Computed properties of BaBi (P-6m2)

This crystal was built from BaSb (P-6m2) by replacing Sb by Bi.

We optimised the atoms and lattice with plane-wave r2SCAN in our DFT code, keeping the symmetry. We then ran AK13 (VASP) on the result. For comparison we relaxed it with PBEsol (our DFT code) and LDA (GPAW).

Computing times, on virtual CPUs of a shared AMD EPYC server
Method | k-points | One run
r2SCAN (our DFT code) | 6×6×4 | not given
r2SCAN (GPAW) | 6×6×4 | 2 min on 2 CPUs
PBEsol (our DFT code) | 6×6×4 | not given
AK13 (VASP) | 6×6×4 | not given
LDA (GPAW) | 6×6×4 | 43 s on 2 CPUs
r2SCAN+D3(BJ) (GPAW) | 6×6×4 | 2.5 min on 2 CPUs
HSE06 (PySCF) | 3×3×2 | not given
One run is the wall time to compute the 4-atom cell from scratch, at fixed geometry with those k-points, plus any analysis of its bands, orbitals and charges, which differs between methods.

A machine-learned potential finds that this structure, once disturbed, distorts and gains at least 11 meV per atom. Spin-orbit coupling is left out of the properties listed below, though the crystal holds Bi. AK13 is Armiento and Kümmel's GGA for exchange, whose potential mimics the derivative discontinuity, with no correlation.

Band gap (eV): r2SCAN gives 0.00, PBEsol gives 0.00, AK13 gives 0.56, LDA gives 0.00
Formation energy (eV/atom): r2SCAN gives −1.079, PBEsol gives −0.881, LDA gives −0.896
Volume per atom (Å³): r2SCAN gives 46.06, PBEsol gives 43.89, LDA gives 42.62
Bulk modulus (GPa): PBEsol gives 28
Harmonic-mean electron mass (m_e): AK13 gives 0.142
Harmonic-mean hole mass (m_e): AK13 gives 0.87
Shear modulus (GPa): PBEsol gives 14
Debye temperature from elasticity (K): PBEsol gives 135
Highest TO phonon at Γ (cm⁻¹): PBEsol gives 100

It has no band gap in r2SCAN. The hybrid PBE0 in the program PySCF has no result, as it ends with partly filled bands, in which exact exchange at long range can trap a run.

At 0 K, PBEsol finds no imaginary vibration at the zone centre. The machine-learned potential PET-MAD-S 1.6 relaxes the crystal into a higher symmetry, or very nearly so.

data_BaBi
_symmetry_space_group_name_H-M 'P-6m2'
_symmetry_Int_Tables_number 187
_cell_length_a 5.53
_cell_length_b 5.53
_cell_length_c 6.955
_cell_angle_alpha 90
_cell_angle_beta 90
_cell_angle_gamma 120
loop_
_atom_site_label
_atom_site_fract_x
_atom_site_fract_y
_atom_site_fract_z
Bi1 0.6667 0.3333 0.2273
Ba1 0 0 0
Ba2 0.3333 0.6667 0.5